Relaxed structures: Ta2O5

The amount of Mo in Ta2O5 was varied, by putting it in place of one Ta atom in cells of 42, 28 and 14 atoms. In each cell the atoms and the lattice relaxed.

Ta2O5 (Cmmm), relaxed in r2SCAN (our DFT code):
{"group": "Cmmm", "cell": {"a": 3.838, "b": 13.034, "c": 3.858}, "sites": [["O", "2b", 0, 0.5, 0], ["O", "4i", 0, 0.1851, 0], ["O", "4j", 0, 0.3506, 0.5], ["Ta", "4i", 0, 0.3543, 0]]}

Ta2O5 (Cmmm), relaxed in TPSS (VASP):
{"group": "Cmmm", "cell": {"a": 3.88, "b": 13.088, "c": 3.888}, "sites": [["O", "2a", 0, 0, 0], ["O", "4i", 0, 0.3149, 0], ["O", "4j", 0, 0.1496, 0.5], ["Ta", "4i", 0, 0.1463, 0]]}

Mo substituting for Ta in Ta2O5 (Cmmm), 8.33% Mo, spin-polarized, relaxed in r2SCAN (our DFT code):
42
Lattice="3.8507 7.7106 -0.03 5.826 0.0004 6.4516 5.7248 0.0004 -6.5416" pbc="T T T"
Ta 10.571 7.706 -5.25
O 6.704 1.932 -5.247
Ta 6.698 3.856 -5.2
O 6.712 0.009 -3.306
O 6.713 3.856 -3.302
O 6.714 7.702 -3.306
Ta 6.708 0.028 -1.421
O 10.594 1.839 -1.351
O 6.677 1.937 -1.359
O 2.909 1.958 -1.353
Ta 6.728 3.856 -1.408
Ta 10.574 3.889 -1.434
O 6.779 5.775 -1.359
O 10.547 5.754 -1.413
Ta 6.747 7.683 -1.421
O 12.507 3.856 -0.966
O 4.806 0 -0.899
O 8.593 0.008 -0.9
O 8.661 3.793 -0.926
O 4.802 3.918 -0.896
O 4.87 7.703 -0.871
O 10.597 3.841 0.746
O 6.735 0.004 0.805
O 10.595 0.001 0.761
O 2.892 3.871 0.806
O 6.745 3.856 0.787
O 6.754 7.708 0.805
O 4.813 1.937 1.211
O 8.683 5.774 1.181
O 12.517 5.78 1.205
Ta 8.651 0.006 1.261
O 8.676 1.937 1.279
Ta 4.824 3.843 1.312
Ta 8.673 3.868 1.282
O 4.821 5.775 1.309
Ta 4.824 0 1.382
O 4.838 0 3.214
O 4.837 3.78 3.219
O 8.69 3.932 3.189
Ta 8.707 3.822 5.077
Mo 4.854 0 5.192
O 8.689 5.873 5.161

Mo substituting for Ta in Ta2O5 (Cmmm), 8.33% Mo, spin-polarized, relaxed in PBEsol (our DFT code):
42
Lattice="3.8513 7.713 -0.03 5.8267 0.0004 6.4357 5.7257 0.0004 -6.5258" pbc="T T T"
O 6.705 1.932 -5.235
Ta 6.699 3.857 -5.192
Ta 10.568 7.709 -5.245
O 6.706 0.008 -3.3
O 6.714 3.857 -3.294
O 6.722 7.706 -3.3
Ta 6.71 0.025 -1.413
O 6.68 1.937 -1.354
Ta 6.729 3.857 -1.399
Ta 10.576 3.887 -1.425
O 6.778 5.777 -1.354
O 10.55 5.757 -1.405
Ta 6.747 7.689 -1.413
O 10.595 1.841 -1.346
O 2.907 1.957 -1.346
O 12.509 3.857 -0.963
O 4.807 0 -0.89
O 8.602 0.008 -0.904
O 8.662 3.795 -0.923
O 4.803 3.918 -0.893
O 4.863 7.706 -0.875
O 10.598 3.841 0.746
O 6.739 0.003 0.798
O 10.596 0.001 0.756
O 2.893 3.872 0.806
O 6.746 3.857 0.786
O 6.753 7.71 0.798
O 4.814 1.937 1.211
O 8.684 5.777 1.181
O 12.519 5.782 1.2
Ta 8.656 0.005 1.252
O 8.678 1.938 1.274
Ta 4.825 3.845 1.305
Ta 8.674 3.868 1.275
O 4.821 5.776 1.304
Ta 4.824 0 1.372
O 4.839 0 3.215
O 4.838 3.782 3.212
O 8.691 3.931 3.182
Ta 8.708 3.827 5.071
Mo 4.854 0 5.174
O 8.69 5.873 5.15

Mo substituting for Ta in Ta2O5 (Cmmm), 12.5% Mo, spin-polarized, relaxed in r2SCAN (our DFT code) (doubtful: the cells may differ in a second way, such as a distortion that only some of them made, so their differences needn't come from the stated change):
28
Lattice="-0.0007 -7.7762 -0.0352 -1.8785 3.9177 6.4872 -7.6968 3.8877 0.0832" pbc="T T T"
O -0.971 -3.87 0.829
O -0.976 0.022 0.838
O -4.804 -3.86 0.889
O -4.83 0.029 0.897
O -6.755 -1.882 1.34
O -2.87 -1.887 1.347
O -2.875 1.99 1.336
Ta -2.884 -3.751 1.434
Ta -6.716 -3.724 1.36
Ta -2.914 0.137 1.372
Ta -6.746 0.164 1.4
O -6.761 2.007 1.352
O -2.871 -3.885 3.277
O -6.704 0.034 3.286
O -2.895 0.044 3.289
O -6.735 3.914 3.292
O -2.871 -2.021 5.179
O -6.726 -1.941 5.213
Ta -2.879 -0.216 5.168
Ta -6.7 -0.088 5.177
O -6.715 1.948 5.233
O -2.867 1.982 5.227
Ta -6.716 3.8 5.176
Mo -2.866 3.711 5.261
O -4.769 0.03 5.65
O -8.606 0.04 5.693
O -8.656 3.918 5.697
O -4.817 3.921 5.684

Mo substituting for Ta in Ta2O5 (Cmmm), 12.5% Mo, spin-polarized, relaxed in PBEsol (our DFT code) (doubtful: the cells may differ in a second way, such as a distortion that only some of them made, so their differences needn't come from the stated change):
28
Lattice="-0.0007 -7.7547 -0.03 -1.879 3.9026 6.478 -7.6983 3.8769 0.0808" pbc="T T T"
O -0.97 -3.859 0.832
O -0.977 0.02 0.836
O -4.808 -3.851 0.89
O -4.828 0.026 0.893
O -6.759 -1.881 1.335
O -2.869 -1.886 1.348
O -6.763 1.997 1.347
O -2.872 1.981 1.336
Ta -2.886 -3.767 1.431
Ta -6.722 -3.742 1.357
Ta -6.745 0.135 1.396
Ta -2.912 0.111 1.367
O -2.874 -3.878 3.284
O -6.697 0.031 3.283
O -2.898 0.042 3.286
O -6.738 3.902 3.286
O -2.873 -2.017 5.179
O -6.725 -1.935 5.215
Ta -2.879 -0.195 5.167
Ta -6.703 -0.064 5.177
O -6.717 1.943 5.232
O -2.869 1.976 5.22
Mo -2.868 3.72 5.247
Ta -6.716 3.813 5.171
O -8.614 0.037 5.681
O -4.771 0.03 5.652
O -8.657 3.906 5.686
O -4.812 3.908 5.673

Mo substituting for Ta in Ta2O5 (Cmmm), 25% Mo, spin-polarized, relaxed in r2SCAN (our DFT code):
14
Lattice="-3.8758 3.8378 0.0203 -3.8758 -3.8378 0.0203 -1.871 0 6.4649" pbc="T T T"
O -0.971 0 0.84
O -4.837 0 0.871
O -2.914 -1.924 1.275
Ta -6.758 0 1.332
O -2.914 1.924 1.275
Ta -2.907 0 1.414
O -6.737 0 3.262
O -2.88 0 3.254
Ta -6.709 0 5.13
O -6.717 -1.987 5.215
Mo -2.864 0 5.214
O -6.717 1.987 5.215
O -8.605 0 5.643
O -4.828 0 5.599

Mo substituting for Ta in Ta2O5 (Cmmm), 25% Mo, spin-polarized, relaxed in PBEsol (our DFT code):
14
Lattice="-3.8487 3.8399 0.0234 -3.8487 -3.8399 0.0234 -1.863 0 6.4539" pbc="T T T"
O -0.964 0 0.834
O -4.808 0 0.863
O -2.892 -1.92 1.301
O -2.892 1.92 1.301
Ta -6.728 0 1.355
Ta -2.882 0 1.387
O -6.694 0 3.26
O -2.851 0 3.272
Ta -6.672 0 5.147
O -6.676 -1.966 5.193
Mo -2.838 0 5.164
O -6.676 1.966 5.193
O -8.593 0 5.627
O -4.756 0 5.609

Mo substituting for Ta in Ta2O5 (Cmmm), 25% Mo, spin-polarized, relaxed in TPSS (VASP):
14
Lattice="-3.9153 3.8682 0.0249 -3.9153 -3.8682 0.0249 -1.8975 0 6.4876" pbc="T T T"
O -4.888 0 0.875
O -0.979 0 0.851
O -2.938 -1.94 1.285
Ta -6.834 0 1.338
O -2.938 1.94 1.285
Ta -2.937 0 1.405
O -6.807 0 3.282
O -2.915 0 3.268
O -6.796 -1.999 5.243
Ta -6.785 0 5.167
Mo -2.897 0 5.231
O -6.796 1.999 5.243
O -4.877 0 5.626
O -8.71 0 5.661
